Relaxed structures: TaCo2

In TaCo2, one Co atom in 16 was replaced by Ni, Zn or Pd. All runs used one cell of 24 atoms, in which the atoms and the lattice relaxed.

Zn substituting for Co in TaCo2 (Fd-3m), 1 in 16, spin-polarized, relaxed in PBE:
{"group": "R-3m", "cell": {"a": 9.57, "c": 11.607}, "sites": [["Co", "9e", 0, 0.5, 0], ["Co", "18g", 0, 0.2505, 0.5], ["Co", "18h", 0.0839, 0.1678, 0.1694], ["Ta", "6c", 0, 0, 0.3758], ["Ta", "18h", 0.0051, 0.5025, 0.3742], ["Zn", "3a", 0, 0, 0]]}

Pd substituting for Co in TaCo2 (Fd-3m), 1 in 16, spin-polarized, relaxed in PBE:
{"group": "R-3m", "cell": {"a": 9.548, "c": 11.774}, "sites": [["Co", "9d", 0, 0.5, 0.5], ["Co", "18f", 0, 0.2507, 0], ["Co", "18h", 0.0835, 0.167, 0.6737], ["Pd", "3b", 0, 0, 0.5], ["Ta", "6c", 0, 0, 0.1221], ["Ta", "18h", 0.0057, 0.5028, 0.8756]]}

Pd substituting for Co in TaCo2 (Fd-3m), 1 in 16, spin-polarized, relaxed in r2SCAN+rVV10 (doubtful):
{"group": "R-3m", "cell": {"a": 9.519, "c": 11.858}, "sites": [["Co", "9d", 0, 0.5, 0.5], ["Co", "18f", 0, 0.2504, 0], ["Co", "18h", 0.0841, 0.1682, 0.6721], ["Pd", "3b", 0, 0, 0.5], ["Ta", "6c", 0, 0, 0.1217], ["Ta", "18h", 0.0026, 0.5013, 0.8765]]}
